Relaxed structures: InGa2AlAs4

In InGa2AlAs4, every Al atom was replaced by B, Sb or Au. Each began in the structure of InGa2AlAs4, and the atoms and the lattice relaxed within its symmetry.

InGa2AlAs4 (Pmm2), relaxed in CAM-B3LYP (VASP):
{"group": "Pmm2", "cell": {"a": 4.058, "b": 4.061, "c": 11.646}, "sites": [["Al", "1a", 0, 0, 0.4917], ["As", "1b", 0, 0.5, 0.1293], ["As", "1b", 0, 0.5, 0.6105], ["As", "1c", 0.5, 0, 0.3713], ["As", "1c", 0.5, 0, 0.8886], ["Ga", "1a", 0, 0, 0.0085], ["Ga", "1d", 0.5, 0.5, 0.2501], ["In", "1d", 0.5, 0.5, 0.7499]]}

InGa2BAs4 (Pmm2), relaxed in PBEsol (our DFT code):
{"group": "Pmm2", "cell": {"a": 3.874, "b": 3.875, "c": 11.395}, "sites": [["As", "1b", 0, 0.5, 0.1377], ["As", "1b", 0, 0.5, 0.5849], ["As", "1c", 0.5, 0, 0.3939], ["As", "1c", 0.5, 0, 0.8835], ["B", "1a", 0, 0, 0.4901], ["Ga", "1a", 0, 0, 0.0098], ["Ga", "1d", 0.5, 0.5, 0.265], ["In", "1d", 0.5, 0.5, 0.7351]]}

InGa2BAs4 (Pmm2), relaxed in CAM-B3LYP (VASP):
{"group": "Pmm2", "cell": {"a": 3.868, "b": 3.87, "c": 11.46}, "sites": [["As", "1b", 0, 0.5, 0.117], ["As", "1b", 0, 0.5, 0.6077], ["As", "1c", 0.5, 0, 0.412], ["As", "1c", 0.5, 0, 0.8632], ["B", "1a", 0, 0, 0.5094], ["Ga", "1a", 0, 0, 0.9909], ["Ga", "1d", 0.5, 0.5, 0.7361], ["In", "1d", 0.5, 0.5, 0.2638]]}

InGa2SbAs4 (Pmm2), unstable to distortion according to a learned potential, relaxed in PBEsol (our DFT code):
{"group": "Pmm2", "cell": {"a": 4.132, "b": 4.159, "c": 12.4}, "sites": [["As", "1b", 0, 0.5, 0.1199], ["As", "1b", 0, 0.5, 0.6399], ["As", "1c", 0.5, 0, 0.3396], ["As", "1c", 0.5, 0, 0.8992], ["Ga", "1a", 0, 0, 0.0092], ["Ga", "1d", 0.5, 0.5, 0.2302], ["In", "1d", 0.5, 0.5, 0.7704], ["Sb", "1a", 0, 0, 0.4916]]}

InGa2AuAs4 (Pmm2), relaxed in PBEsol (our DFT code):
{"group": "Pmm2", "cell": {"a": 4.044, "b": 4.055, "c": 11.804}, "sites": [["As", "1b", 0, 0.5, 0.1286], ["As", "1b", 0, 0.5, 0.613], ["As", "1c", 0.5, 0, 0.366], ["As", "1c", 0.5, 0, 0.8923], ["Au", "1a", 0, 0, 0.4898], ["Ga", "1a", 0, 0, 0.0097], ["Ga", "1d", 0.5, 0.5, 0.2477], ["In", "1d", 0.5, 0.5, 0.7529]]}

InGa2SbAs4 (Pmm2), held on the lattice of InGa2AlAs4, relaxed in r2SCAN (our DFT code):
{"group": "Pmm2", "cell": {"a": 4.079, "b": 4.083, "c": 11.587}, "sites": [["As", "1b", 0, 0.5, 0.1199], ["As", "1b", 0, 0.5, 0.6408], ["As", "1c", 0.5, 0, 0.337], ["As", "1c", 0.5, 0, 0.9011], ["Ga", "1a", 0, 0, 0.0099], ["Ga", "1d", 0.5, 0.5, 0.2289], ["In", "1d", 0.5, 0.5, 0.7711], ["Sb", "1a", 0, 0, 0.4912]]}

InGa2SbAs4 (Pmm2), held on the lattice of InGa2AlAs4, relaxed in PBEsol (our DFT code):
{"group": "Pmm2", "cell": {"a": 4.074, "b": 4.078, "c": 11.555}, "sites": [["As", "1b", 0, 0.5, 0.1205], ["As", "1b", 0, 0.5, 0.6395], ["As", "1c", 0.5, 0, 0.3384], ["As", "1c", 0.5, 0, 0.9008], ["Ga", "1a", 0, 0, 0.01], ["Ga", "1d", 0.5, 0.5, 0.2296], ["In", "1d", 0.5, 0.5, 0.7706], ["Sb", "1a", 0, 0, 0.4907]]}
